Trigonal Mo2Rh2Pt from first principles

This crystal was modelled from Mo2Ru2Pt (P3m1; itself made from Ru by substitution) by replacing Ru by Rh.

How was it computed?
We optimised the atoms and lattice with plane-wave PBEsol in VASP, keeping the symmetry. For comparison we relaxed it with the machine-learned potential PET-OMat-S.

Computing times, on virtual CPUs of a shared server
Method | k-points | One run
PBEsol (VASP) | 14×14×2 | 2.8 min on 6 CPUs
r2SCAN+rVV10 (VASP) | 14×14×2 | 23 min on 8 CPUs
PET-OMat-S | n/a | under 1 s on 1 CPU
One run is the wall time to compute the 10-atom cell from scratch, at fixed geometry with those k-points, plus any analysis of its bands, orbitals and charges, which differs between methods.

The density of states is a broadened average over interpolated bands, and can be 20% or more from the value at the Fermi level itself.

Where are the atoms?
Trigonal, P3m1 (No. 156), with a = 2.754 Å, c = 22.014 Å
Mo 1a (0, 0, 0.2460), 1a (0, 0, 0.4518), 1a (0, 0, 0.6517), 1b (1/3, 2/3, 0.9524)
Rh 1a (0, 0, 0.0478), 1b (1/3, 2/3, 0.1505), 1b (1/3, 2/3, 0.5514), 1b (1/3, 2/3, 0.7468)
Pt 1b (1/3, 2/3, 0.3493), 1a (0, 0, 0.8524)

What does the calculation predict?
Property | Method and value
Formation energy (eV/atom) | PBEsol gives −0.169, PET-OMat-S gives −0.174
Volume per atom (Å³) | PBEsol gives 14.46, PET-OMat-S gives 14.95
Bulk modulus (GPa) | PET-OMat-S gives 236
Density of states at E_F (states/eV per atom) | PBEsol gives 0.88

It has no band gap in PBEsol, and the states at the Fermi level are mainly Rh d and Mo d.

What is known of its stability?
At 0 K, PET-OMat-S finds no imaginary vibration in a supercell of 40 atoms.